Trigonal Sm2Fe9Co6Al2 from first principles

The starting structure is that of Ce2Fe15Ga2 (R-3m), with Ce replaced by Sm, the Fe on one of its sites replaced by Co, and Ga replaced by Al.

Method
VASP relaxed the atoms and the lattice in PBE, with PBE PAW potentials (Al, Fe_pv, Co, Sm_3), a 520 eV cutoff, Gaussian smearing of 0.1 eV and 4×4×4 k-points along the computed cell's own vectors. The spins are collinear and spin–orbit coupling is left out, so no moment has an orbital part. An atom's moment is the part within a sphere round it, so the atoms' moments needn't add up to the cell's. In a test, such moments on V to Ni lay typically 0.2 to 0.4 μB from measured ordered moments.

Computing times, on virtual CPUs of a shared Intel Xeon server
Method | k-points | Work | Runs | Total CPU time
PBE (VASP) | 4×4×4 | 1 cell of 19 atoms, relaxed | 3 | 52 min
A total includes any relaxation, mostly from another method's geometry, and further runs for band edges, spin states, other properties or references, whose cells and meshes can differ.

The 4f electrons of Sm are frozen in the core, as in Sm³⁺, so no computed moment includes theirs. By Hund's rules the free ion has 0.71 μB, from spin and orbit together, and a crystal's field can lower that. The PBE formation energy is against the pure elements, each relaxed by the same method, and has no fitted corrections. In a test on known compounds, such values lay typically 0.05 eV per atom from measured enthalpies, and over 0.18 in one case of ten. It doesn't show whether the crystal is stable against other compounds.

Structure
The crystal is trigonal, R-3m (No. 166, hexagonal axes), with a = 8.415 Å, c = 12.580 Å. These and the sites are of the conventional cell, and the computed one has 19 atoms.

Element | Site | Position | Spin moment in PBE, without the 4f electrons of Sm (μB)
Al | 6c | 0, 0, 0.1021 | −0.06
Fe | 9d | 0, 1/2, 1/2 | 2.16
Fe | 18f | 0, 0.2943, 0 | 2.38
Co | 18h | 0.5012, 0.0024, 0.1594 | 1.40
Sm | 6c | 0, 0, 0.3480 | −0.24

Results
Net spin moment of the 19-atom cell, without the 4f electrons of Sm: PBE gives 27.61 μB
Formation energy: PBE gives −0.121 eV/atom
Volume: PBE gives 13.53 Å³ per atom

In PBE the state given has parallel spins, and no gap or one of under 0.1 eV. Its spins started with sizes of 3 μB on Fe and 2.5 μB on Co. The crystal was relaxed from a start with parallel spins. No other order was tried, so the true one is left open. The relaxation kept the symmetry of the atoms and their starting spins. Any distortions of under 0.02 Å were then averaged out.